Relaxed structures: BaMoO3

Hydrostatic pressure was applied to BaMoO3. The atoms and the lattice relaxed at each pressure.

BaMoO3 (Pm-3m), at 2 GPa, relaxed in PBEsol (VASP):
{"group": "Pm-3m", "cell": {"a": 3.998}, "sites": [["Ba", "1a", 0, 0, 0], ["Mo", "1b", 0.5, 0.5, 0.5], ["O", "3c", 0, 0.5, 0.5]]}

BaMoO3 (Pm-3m), at 2 GPa, relaxed in PBE (GPAW):
{"group": "Pm-3m", "cell": {"a": 4.051}, "sites": [["Ba", "1a", 0, 0, 0], ["Mo", "1b", 0.5, 0.5, 0.5], ["O", "3c", 0, 0.5, 0.5]]}

BaMoO3 (Pm-3m), at 2 GPa, relaxed in r2SCAN (VASP):
{"group": "Pm-3m", "cell": {"a": 4.028}, "sites": [["Ba", "1a", 0, 0, 0], ["Mo", "1b", 0.5, 0.5, 0.5], ["O", "3c", 0, 0.5, 0.5]]}

BaMoO3 (Pm-3m), at 4 GPa, relaxed in PBEsol (VASP):
{"group": "Pm-3m", "cell": {"a": 3.985}, "sites": [["Ba", "1a", 0, 0, 0], ["Mo", "1b", 0.5, 0.5, 0.5], ["O", "3c", 0, 0.5, 0.5]]}

BaMoO3 (Pm-3m), at 4 GPa, relaxed in PBE (GPAW):
{"group": "Pm-3m", "cell": {"a": 4.037}, "sites": [["Ba", "1a", 0, 0, 0], ["Mo", "1b", 0.5, 0.5, 0.5], ["O", "3c", 0, 0.5, 0.5]]}

BaMoO3 (Pm-3m), at 4 GPa, relaxed in r2SCAN (VASP):
{"group": "Pm-3m", "cell": {"a": 4.016}, "sites": [["Ba", "1a", 0, 0, 0], ["Mo", "1b", 0.5, 0.5, 0.5], ["O", "3c", 0, 0.5, 0.5]]}

BaMoO3 (Pm-3m), at 6 GPa, relaxed in PBEsol (VASP):
{"group": "Pm-3m", "cell": {"a": 3.973}, "sites": [["Ba", "1a", 0, 0, 0], ["Mo", "1b", 0.5, 0.5, 0.5], ["O", "3c", 0, 0.5, 0.5]]}

BaMoO3 (Pm-3m), at 6 GPa, relaxed in PBE (GPAW):
{"group": "Pm-3m", "cell": {"a": 4.023}, "sites": [["Ba", "1a", 0, 0, 0], ["Mo", "1b", 0.5, 0.5, 0.5], ["O", "3c", 0, 0.5, 0.5]]}

BaMoO3 (Pm-3m), at 6 GPa, relaxed in r2SCAN (VASP):
{"group": "Pm-3m", "cell": {"a": 4.003}, "sites": [["Ba", "1a", 0, 0, 0], ["Mo", "1b", 0.5, 0.5, 0.5], ["O", "3c", 0, 0.5, 0.5]]}
